Relaxed structures: InGaN2

A uniaxial stress strained InGaN2 along [001]. Positive strain is tensile. Indices refer to the conventional cell of the ordered crystal (P-4m2). The atoms and the rest of the lattice relaxed, so that the only stress is the imposed one.

InGaN2 (P-4m2), relaxed in PW91 (VASP):
{"group": "P-4m2", "cell": {"a": 3.377, "c": 4.84}, "sites": [["Ga", "1a", 0, 0, 0], ["In", "1c", 0.5, 0.5, 0.5], ["N", "2g", 0, 0.5, 0.2204]]}

InGaN2 (P-4m2), -2.4% uniaxial strain along [001], relaxed in PBEsol (Quantum ESPRESSO):
{"group": "P-4m2", "cell": {"a": 3.367, "c": 4.662}, "sites": [["Ga", "1a", 0, 0, 0], ["In", "1c", 0.5, 0.5, 0.5], ["N", "2g", 0, 0.5, 0.2202]]}

InGaN2 (P-4m2), -2.4% uniaxial strain along [001], relaxed in PW91 (VASP):
{"group": "P-4m2", "cell": {"a": 3.408, "c": 4.724}, "sites": [["Ga", "1a", 0, 0, 0], ["In", "1c", 0.5, 0.5, 0.5], ["N", "2g", 0, 0.5, 0.2197]]}

InGaN2 (P-4m2), -1.2% uniaxial strain along [001], relaxed in PBEsol (Quantum ESPRESSO):
{"group": "P-4m2", "cell": {"a": 3.35, "c": 4.719}, "sites": [["Ga", "1a", 0, 0, 0], ["In", "1c", 0.5, 0.5, 0.5], ["N", "2g", 0, 0.5, 0.2206]]}

InGaN2 (P-4m2), -1.2% uniaxial strain along [001], relaxed in PW91 (VASP):
{"group": "P-4m2", "cell": {"a": 3.392, "c": 4.782}, "sites": [["Ga", "1a", 0, 0, 0], ["In", "1c", 0.5, 0.5, 0.5], ["N", "2g", 0, 0.5, 0.2201]]}

InGaN2 (P-4m2), +1.2% uniaxial strain along [001], relaxed in PBEsol (Quantum ESPRESSO):
{"group": "P-4m2", "cell": {"a": 3.319, "c": 4.834}, "sites": [["Ga", "1a", 0, 0, 0], ["In", "1c", 0.5, 0.5, 0.5], ["N", "2g", 0, 0.5, 0.2212]]}

InGaN2 (P-4m2), +1.2% uniaxial strain along [001], relaxed in PW91 (VASP):
{"group": "P-4m2", "cell": {"a": 3.362, "c": 4.898}, "sites": [["Ga", "1a", 0, 0, 0], ["In", "1c", 0.5, 0.5, 0.5], ["N", "2g", 0, 0.5, 0.2207]]}

InGaN2 (P-4m2), +2.4% uniaxial strain along [001], relaxed in PBEsol (Quantum ESPRESSO):
{"group": "P-4m2", "cell": {"a": 3.305, "c": 4.891}, "sites": [["Ga", "1a", 0, 0, 0], ["In", "1c", 0.5, 0.5, 0.5], ["N", "2g", 0, 0.5, 0.2215]]}

InGaN2 (P-4m2), +2.4% uniaxial strain along [001], relaxed in PW91 (VASP):
{"group": "P-4m2", "cell": {"a": 3.348, "c": 4.956}, "sites": [["Ga", "1a", 0, 0, 0], ["In", "1c", 0.5, 0.5, 0.5], ["N", "2g", 0, 0.5, 0.221]]}

InGaN2 (P-4m2), +2.4% uniaxial strain along [001], other dimensions held, relaxed in PBEsol (Quantum ESPRESSO):
{"group": "P-4m2", "cell": {"a": 3.334, "c": 4.891}, "sites": [["Ga", "1a", 0, 0, 0], ["In", "1c", 0.5, 0.5, 0.5], ["N", "2g", 0, 0.5, 0.2216]]}

InGaN2 (P-4m2), +2.4% uniaxial strain along [001], other dimensions held, relaxed in PW91 (VASP):
{"group": "P-4m2", "cell": {"a": 3.377, "c": 4.956}, "sites": [["Ga", "1a", 0, 0, 0], ["In", "1c", 0.5, 0.5, 0.5], ["N", "2g", 0, 0.5, 0.2212]]}
